Hexagonal Zr3ZnPtNiAl3 from first principles

Zr3ZnPtNiAl3 was modelled from Zr3CoPtNiAl3 (P-6) by replacing Co by Zn.

How was it computed?
Structure relaxed by r2SCAN in our DFT code. Relaxed separately: PBEsol (our DFT code) and the machine-learned potential MACE-MPA-0.

Computing times, on virtual CPUs of a shared AMD EPYC server
Method | k-points | One run
r2SCAN (our DFT code) | 6×6×10 | 80 s on 1 CPU
PBEsol (our DFT code) | 6×6×10 | 55 s on 1 CPU
SCAN+rVV10 (VASP) | 6×6×10 | not given
r2SCAN+rVV10 (VASP) | 6×6×10 | not given
HSE06 (our DFT code) | 6×6×10 | 64 s on 8 CPUs
HSEsol+SOC (our DFT code) | 6×6×10 | 4.6 min on 16 CPUs
MACE-MPA-0 | n/a | under 1 s on 1 CPU
One run is the wall time to compute the 9-atom cell from scratch, at fixed geometry with those k-points, plus any analysis of its bands, orbitals and charges, which differs between methods.

The properties listed below are for a state with no moment on Ni. The density of states is a broadened average over interpolated bands, and can be 20% or more from the value at the Fermi level itself. A review of the runs doubts the density of states, as the average over energy may be far from the value at the Fermi level itself, and can even change the other way.

Where are the atoms?
data_Zr3ZnPtNiAl3
_symmetry_space_group_name_H-M 'P-6'
_symmetry_Int_Tables_number 174
_cell_length_a 6.667
_cell_length_b 6.667
_cell_length_c 3.969
_cell_angle_alpha 90
_cell_angle_beta 90
_cell_angle_gamma 120
loop_
_atom_site_label
_atom_site_fract_x
_atom_site_fract_y
_atom_site_fract_z
Al1 0.0933 0.4294 0.5
Zn1 0 0 0.5
Ni1 0.3333 0.6667 0
Zr1 0.3343 0.2615 0
Pt1 0.6667 0.3333 0.5

What does the calculation predict?
Property | r2SCAN | PBEsol | MACE-MPA-0
Formation energy (eV/atom) | −0.798 | −0.745 | −0.714
Volume per atom (Å³) | 16.97 | 16.67 | 17.14
Bulk modulus (GPa) | n/a | 143 | 126
Density of states at E_F (states/eV per atom) | 0.40 | 0.42 | n/a
Shear modulus (GPa) | n/a | 71 | 52
Debye temperature from elasticity (K) | n/a | 400 | 346
Highest phonon at Γ (cm⁻¹) | n/a | 354 | 324

It has no band gap in r2SCAN. It has none in HSE06 or HSEsol+SOC either.

What is known of its stability?
At 0 K, r2SCAN finds no imaginary vibration in a supercell of 144 atoms.